Computed properties of PtMoS4 (P2/m)

The starting structure is that of PtSe2 (P-3m1), with half of the Pt replaced by Mo and Se replaced by S in one ordered arrangement.

We optimised the atoms and lattice with plane-wave rev-vdW-DF2 in VASP, keeping the symmetry.

Computing times, on virtual CPUs of a shared server
Method | k-points | One run
rev-vdW-DF2 (VASP) | 7×10×6 | 2.5 min on 1 CPU
One run is the wall time to compute the 6-atom cell from scratch, at fixed geometry with those k-points, plus any analysis of its bands, orbitals and charges, which differs between methods.

A machine-learned potential finds that this structure, once disturbed, distorts and gains at least 83 meV per atom. The density of states is a broadened average over interpolated bands, and can be 20% or more from the value at the Fermi level itself. The formation energy's elemental references include the S8 molecule.

Method | Formation energy (eV/atom) | Volume per atom (Å³) | Density of states at E_F (states/eV per atom)
rev-vdW-DF2 | −0.464 | 18.56 | 0.56

It has no band gap in rev-vdW-DF2, and the states at the Fermi level are mainly Mo d and S p. The tight-binding model GFN1-xTB has no result, as it relaxes the crystal to another structure.

The crystal is monoclinic (P2/m). Its primitive cell in fractional coordinates:
a, b, c = 5.245, 3.405, 6.237 Å; α, β, γ = 90°, 91.15°, 90°
S 0.2583 0.5 0.8288
S 0.7521 0 0.6711
S 0.2479 0 0.3289
S 0.7417 0.5 0.1712
Mo 0 0 0
Pt 0 0.5 0.5